Trigonal La2Au4AgSn from first principles

La2Au4AgSn was modelled from La2Au4AgGa (R-3m; itself made from LaAu2Hg by substitution) by replacing Ga by Pb, then replacing Pb by Sn.

How was it computed?
The geometry is from PBE (GPAW, 550 eV cutoff) under symmetry constraints. Values from the machine-learned potential MACE-MPA-0 follow a separate relaxation.

Computing times, on virtual CPUs of a shared server
Method | k-points | One run
PBE (GPAW) | 8×8×8 | 7.5 min on 8 CPUs
LAK (VASP) | 8×8×8 | not given
MACE-MPA-0 | n/a | under 1 s on 1 CPU
One run is the wall time to compute the 8-atom cell from scratch, at fixed geometry with those k-points, plus any analysis of its bands, orbitals and charges, which differs between methods.

The density of states is a broadened average over interpolated bands, and can be 20% or more from the value at the Fermi level itself.

Where are the atoms?
The crystal is trigonal (R-3m). Its primitive cell in extended XYZ format, in Å:
8
Lattice="0 2.5496 -4.416 0 -5.0991 0 -8.3527 0 2.944" pbc="T T T"
Sn -4.176 -2.55 1.472
Ag 0 0 0
La -6.246 0 0
La -2.107 -2.55 -1.472
Au -7.369 -2.55 1.472
Au -0.984 0 -2.944
Au -3.063 0 0
Au -5.289 -2.55 -1.472

What does the calculation predict?
Property | PBE | MACE-MPA-0
Formation energy (eV/atom) | −0.663 | −0.670
Volume per atom (Å³) | 23.51 | 23.61
Bulk modulus (GPa) | n/a | 69
Density of states at E_F (states/eV per atom) | 0.39 | n/a
Highest phonon at Γ (cm⁻¹) | n/a | 108

It has no band gap in PBE.

What is known of its stability?
At 0 K, local-orbital PBE in the program SIESTA finds no imaginary vibration at the zone centre, though MACE-MPA-0 finds a vibration that is very soft or unstable.